Computed properties of Mg6Zn2S3O2SeTe2 (Pmm2)

Mg6Zn2S3O2SeTe2 was modelled from Cd8S5SeTe2 (Pmm2; itself made from CdS by substitution) by replacing 40% of the S by O in an ordered pattern, then replacing Cd by Zn, then replacing 75% of the Zn by Mg in an ordered pattern.

We optimised the atoms and lattice with plane-wave r2SCAN in VASP, keeping the symmetry. We then ran the hybrid HSE06 (VASP) on the result. For comparison we relaxed it with PBEsol (VASP).

Computing times, on virtual CPUs of a shared Intel Xeon server
Method | k-points | One run
r2SCAN (VASP) | 8×4×3 | 4 min on 16 CPUs
PBEsol (VASP) | 8×4×3 | 2.7 min on 4 CPUs
MS0 (VASP) | 8×4×3 | 7.2 min on 8 CPUs
HSE06 (VASP) | 8×4×4 | 54 min on 16 CPUs
HSE12s (VASP) | 4×2×2 | 14 min on 16 CPUs
One run is the wall time to compute the 16-atom cell from scratch, at fixed geometry with those k-points, plus any analysis of its bands, orbitals and charges, which differs between methods. HSE06 (VASP) takes its exact exchange from every second k-point along each axis.

A machine-learned potential finds that this structure, once disturbed, distorts and gains at least 61 meV per atom. Spin-orbit coupling is left out of the properties listed below, though the crystal holds Te. The formation energy's elemental references include the S8 molecule.

The crystal is orthorhombic (Pmm2). Its primitive cell in fractional coordinates:
a, b, c = 4.075, 8.222, 10.277 Å; α, β, γ = 90°, 90°, 90°
S 0 0.2509 0.6261
S 0.5 0.5 0.8302
S 0 0.7491 0.6261
O 0.5 0 0.853
O 0.5 0.5 0.4015
Se 0.5 0 0.3714
Zn 0 0 0.9676
Zn 0 0.5 0.5174
Mg 0.5 0.2988 0.2975
Mg 0 0 0.5056
Mg 0.5 0.2123 0.7619
Mg 0.5 0.7877 0.7619
Mg 0 0.5 0.9484
Mg 0.5 0.7012 0.2975
Te 0 0.2536 0.1169
Te 0 0.7464 0.1169

At 0 K, the machine-learned potential MACE-MPA-0 finds it unstable, with imaginary vibration at the zone centre (down to 137i cm⁻¹).

Method | Band gap (eV) | Formation energy (eV/atom) | Volume per atom (Å³)
r2SCAN | 0.17 | −1.351 | 21.52
HSE06 | 0.62 | n/a | n/a
PBEsol | 0.00 | −1.157 | 20.88

The r2SCAN gap is so narrow that the bands may be crossed or inverted.